Relaxed structures: MgVO3

In MgVO3, one O atom in 18 (4-fold site) was replaced by C or As. All runs used one cell of 30 atoms, in which the atoms and the lattice relaxed.

C substituting for O (4-fold site) in MgVO3 (Cmcm), 1 in 18, spin-polarized, relaxed in r2SCAN:
30
Lattice="5.2757 0.0561 5.237 2.6309 -5.0994 -5.2845 2.6334 4.991 -5.1779" pbc="T T T"
O 6.591 -0.084 -9.083
Mg 5.235 0.685 -7.763
O 3.873 -0.076 -6.464
O 6.64 -0.028 -6.494
O 9.123 -0.134 -6.435
O 5.274 -2.786 -5.176
Mg 5.276 -0.835 -5.166
V 2.635 0.642 -5.158
V 7.891 0.648 -5.179
O 2.641 2.285 -5.117
Mg 2.605 4.208 -5.088
O 3.892 -0.056 -3.863
O 6.646 -0.048 -3.866
O 9.145 -0.029 -3.842
Mg 5.271 0.776 -2.59
O 5.288 2.723 -2.584
V 5.302 4.382 -2.566
O 2.665 -2.378 -2.544
O 7.932 -2.372 -2.483
V 2.634 -0.735 -2.537
V 7.901 -0.727 -2.535
O 6.651 0.028 -1.255
O 3.862 0.061 -1.28
O 1.378 -0.087 -1.199
O 5.315 -2.698 -0.036
Mg 5.305 -0.759 0.008
V 2.671 0.654 0.132
C 3.827 0.039 1.378
O 6.665 0.003 1.389
Mg 5.321 0.786 2.762

C substituting for O (4-fold site) in MgVO3 (Cmcm), 1 in 18, spin-polarized, relaxed in PBEsol:
30
Lattice="5.2677 0.0564 5.22 2.6321 -5.114 -5.2728 2.635 5.0056 -5.1665" pbc="T T T"
O 6.589 -0.076 -9.066
Mg 5.233 0.703 -7.748
O 3.868 -0.072 -6.451
O 6.63 -0.029 -6.475
O 9.12 -0.128 -6.422
O 5.281 -2.805 -5.16
Mg 5.273 -0.852 -5.154
V 7.886 0.638 -5.179
V 2.636 0.636 -5.148
O 2.644 2.28 -5.103
Mg 2.607 4.21 -5.078
O 3.886 -0.058 -3.855
O 6.648 -0.044 -3.86
O 9.13 -0.031 -3.84
Mg 5.268 0.794 -2.587
O 5.279 2.744 -2.579
V 5.296 4.403 -2.565
O 2.667 -2.368 -2.538
O 7.926 -2.366 -2.483
V 2.634 -0.724 -2.525
V 7.894 -0.721 -2.534
O 6.651 0.03 -1.254
O 3.862 0.056 -1.285
O 1.378 -0.092 -1.206
O 5.313 -2.723 -0.044
Mg 5.296 -0.777 0.005
V 2.666 0.648 0.136
C 3.843 0.029 1.369
O 6.675 0.003 1.38
Mg 5.308 0.801 2.745

C substituting for O (4-fold site) in MgVO3 (Cmcm), 1 in 18, spin-polarized, relaxed in HSE06:
30
Lattice="5.2759 0.0542 5.225 2.6325 -5.0863 -5.2723 2.6348 4.9813 -5.1691" pbc="T T T"
O 6.602 -0.083 -9.065
Mg 5.238 0.692 -7.746
O 3.874 -0.078 -6.451
O 6.648 -0.023 -6.484
O 9.121 -0.133 -6.427
O 5.283 -2.793 -5.153
Mg 5.279 -0.834 -5.155
V 7.895 0.647 -5.169
V 2.638 0.638 -5.148
O 2.641 2.267 -5.114
Mg 2.606 4.194 -5.083
O 3.892 -0.053 -3.854
O 6.653 -0.046 -3.86
O 9.149 -0.03 -3.836
Mg 5.273 0.779 -2.584
O 5.294 2.733 -2.586
V 5.302 4.375 -2.567
O 2.663 -2.358 -2.538
O 7.934 -2.355 -2.486
V 2.635 -0.728 -2.532
V 7.905 -0.723 -2.533
O 6.655 0.022 -1.254
O 3.856 0.067 -1.274
O 1.382 -0.085 -1.194
O 5.314 -2.703 -0.031
Mg 5.305 -0.76 0.009
V 2.67 0.65 0.135
C 3.812 0.037 1.374
O 6.667 0.005 1.385
Mg 5.32 0.786 2.754

As substituting for O (4-fold site) in MgVO3 (Cmcm), 1 in 18, spin-polarized, relaxed in r2SCAN:
30
Lattice="5.1396 0.1912 5.0714 2.8087 -5.0908 -5.495 2.8975 4.8399 -5.2112" pbc="T T T"
Mg 5.504 0.657 -7.97
O 9.34 -0.17 -6.843
O 6.886 -0.01 -6.698
O 4.189 -0.169 -6.622
V 8.232 0.708 -5.555
Mg 5.581 -0.919 -5.316
V 2.978 0.655 -5.323
O 3.145 2.285 -5.308
O 5.793 -2.927 -5.172
O 9.391 -0.046 -4.197
O 6.891 0.156 -4.166
O 4.05 -4.918 -4.113
O 4.128 -0.136 -3.994
O 7.965 -2.281 -2.891
V 8.074 -0.632 -2.883
Mg 5.418 0.925 -2.851
O 2.636 -2.262 -2.707
V 2.763 -0.627 -2.657
V 5.101 4.121 -2.53
O 4.532 2.605 -2.251
O 6.86 0.219 -1.604
O 3.992 0.049 -1.362
O 1.446 0.022 -1.276
O 5.753 -2.564 -0.626
Mg 5.625 -0.646 -0.375
Mg 7.984 4.368 -0.081
V 2.71 0.544 0.07
O 6.751 0.352 1.062
As 3.973 -1.282 1.363
Mg 5.208 0.861 2.485

As substituting for O (4-fold site) in MgVO3 (Cmcm), 1 in 18, spin-polarized, relaxed in PBEsol:
30
Lattice="5.1135 0.2409 5.0441 2.7832 -5.1022 -5.5034 2.9246 4.8356 -5.1779" pbc="T T T"
Mg 5.488 0.665 -7.951
O 9.311 -0.145 -6.838
O 6.874 -0.007 -6.685
O 4.186 -0.197 -6.601
V 8.207 0.723 -5.552
Mg 5.584 -0.957 -5.3
V 2.988 0.638 -5.31
O 3.179 2.268 -5.293
O 5.833 -2.975 -5.14
Mg 2.875 4.162 -5.121
O 4.01 -4.88 -4.151
O 9.358 -0.019 -4.197
O 6.873 0.184 -4.171
O 4.119 -0.159 -3.982
O 7.92 -2.242 -2.891
V 8.048 -0.595 -2.886
Mg 5.399 0.966 -2.872
O 2.618 -2.248 -2.685
V 2.75 -0.613 -2.644
V 5.11 4.164 -2.522
O 4.514 2.646 -2.287
O 6.849 0.265 -1.618
O 3.979 0.088 -1.375
O 1.455 0.034 -1.27
O 5.691 -2.54 -0.648
Mg 5.611 -0.614 -0.392
V 2.723 0.516 0.081
O 6.735 0.402 1.041
As 3.978 -1.256 1.355
Mg 5.162 0.911 2.451
